Relaxed structures: W2MoSi6

Films of W2MoSi6 were cut with (001) or (010) faces. Each has the bulk's composition, and bare surfaces. Indices refer to the conventional cell of the ordered crystal (Fmmm). On the tetragonal axes of the simpler crystal in which Mo and W aren't told apart, (001) is of the type {110} and (010) is of the type {001}. The in-plane lattice was held at the bulk's, and all atoms relaxed.

The (001) surface of W2MoSi6 (Fmmm), 13.7 Å film, relaxed in PBE (VASP):
18
Lattice="4.5479 0 0 -2.2591 3.9471 0 0 0 24.398" pbc="T T F"
Si 2.238 1.339 6.464
Si 0.05 2.608 6.464
W 0 0 6.608
Si 3.424 0.652 8.754
Mo 1.144 1.974 8.812
Si -1.135 3.295 8.754
W 0 0 11.064
Si 2.277 1.317 11.05
Si 0.011 2.631 11.05
Si 3.415 0.657 13.348
W 1.144 1.974 13.334
Si -1.126 3.29 13.348
Mo 0 0 15.586
Si 2.269 1.322 15.644
Si 0.02 2.625 15.644
W 1.144 1.974 17.79
Si 3.454 0.634 17.934
Si -1.165 3.313 17.934
